Relaxed structures: SiC

The crystal structure of SiC was changed from R3m to WC type, P63mc or wurtzite. The composition was held, and the atoms and the lattice relaxed within each structure's symmetry.

SiC (P-6m2), unstable to distortion according to a learned potential, relaxed in PBEsol (Quantum ESPRESSO):
{"group": "P-6m2", "cell": {"a": 2.838, "c": 2.561}, "sites": [["C", "1d", "1/3", "2/3", 0.5], ["Si", "1a", 0, 0, 0]]}
